Relaxed structures: WMo2ReS8

The amount of N in WMo2ReS8 was varied, by putting it in place of one S atom (site 4 of 4) in cells of 24 and 12 atoms. In each cell the atoms and the lattice relaxed.

WMo2ReS8 (Imm2), relaxed in optB88-vdW (CP2K):
{"group": "Imm2", "cell": {"a": 3.19, "b": 24.717, "c": 5.53}, "sites": [["Mo", "4d", 0, 0.25, 0.3331], ["Re", "2b", 0, 0.5, 0.65], ["S", "4d", 0, 0.0614, 0.3345], ["S", "4d", 0, 0.1863, 0.6661], ["S", "4d", 0, 0.3136, 0.6667], ["S", "4d", 0, 0.4346, 0.3327], ["W", "2a", 0, 0, 0.6838]]}

N substituting for S (site 4 of 4) in WMo2ReS8 (Imm2), 6.25% N, relaxed in PBE+D3(BJ) (VASP):
24
Lattice="-6.2564 -0.0001 0.0002 -3.1284 -0.0068 5.405 1.5643 12.0397 2.6872" pbc="T T T"
S -1.564 1.51 0.898
S -4.693 1.65 0.896
S -3.125 4.443 1.799
S -0.002 4.446 1.8
S -3.129 7.594 1.806
S 0.001 7.589 1.799
S -6.267 1.492 3.592
S -3.118 1.493 3.589
Mo -6.256 6.019 3.603
Mo -3.129 6.013 3.603
S 0 10.411 3.585
N -3.129 10.891 3.593
W -4.615 11.988 4.427
W -1.642 11.988 4.425
S -4.694 4.439 4.499
S -1.562 4.441 4.497
S -4.688 7.593 4.503
S -1.568 7.592 4.503
Mo -7.819 6.012 6.304
Mo -4.694 6.014 6.303
S -4.716 10.433 6.291
S -1.54 10.432 6.289
Re -3.126 11.979 7.191
Re -6.258 12.017 7.284

N substituting for S (site 4 of 4) in WMo2ReS8 (Imm2), 6.25% N, relaxed in optB88-vdW (CP2K):
24
Lattice="-6.3517 0.0006 0.0001 -3.176 -0.0062 5.4833 1.5867 12.345 2.7271" pbc="T T T"
S -1.589 1.489 0.91
S -4.765 1.658 0.906
S -3.173 4.597 1.825
S -0.002 4.598 1.825
S -3.176 7.755 1.831
S 0.002 7.751 1.825
S -6.363 1.469 3.644
S -3.167 1.469 3.643
S -0.003 10.719 3.637
N -3.179 11.217 3.648
Mo -6.35 6.176 3.655
Mo -3.176 6.171 3.655
W -4.673 12.288 4.481
W -1.684 12.288 4.48
S -4.764 4.592 4.565
S -1.586 4.594 4.562
S -4.759 7.754 4.568
S -1.591 7.752 4.568
Mo -7.938 6.169 6.395
Mo -4.764 6.171 6.394
S -4.79 10.747 6.384
S -1.568 10.746 6.383
Re -3.178 12.275 7.3
Re -6.355 12.323 7.411

N substituting for S (site 4 of 4) in WMo2ReS8 (Imm2), 12.5% N, relaxed in PBE+D3(BJ) (VASP):
12
Lattice="-3.1031 0 0 0 0.008 -5.3671 1.5516 -12.0001 -2.6657" pbc="T T T"
S 0 -10.423 -7.145
S -1.552 -7.558 -6.253
S -1.552 -4.401 -6.245
S -1.552 -10.577 -4.479
Mo -1.552 -5.983 -4.461
N -1.552 -1.184 -4.455
W 0 -0.114 -3.658
S 0 -7.567 -3.574
S 0 -4.397 -3.573
Mo 0 -5.986 -1.782
S 0 -1.669 -1.772
Re -1.552 -0.089 -0.817

N substituting for S (site 4 of 4) in WMo2ReS8 (Imm2), 12.5% N, relaxed in optB88-vdW (CP2K):
12
Lattice="-3.1418 0 0 0 0.0112 -5.4342 1.5709 -12.3124 -2.6923" pbc="T T T"
S 0 -10.727 -7.231
S -1.571 -7.717 -6.326
S -1.571 -4.546 -6.316
S -1.571 -10.906 -4.531
Mo -1.571 -6.136 -4.511
N -1.571 -1.155 -4.514
W 0 -0.118 -3.719
S 0 -7.728 -3.612
S 0 -4.544 -3.609
Mo 0 -6.14 -1.797
S 0 -1.674 -1.801
Re -1.571 -0.098 -0.817
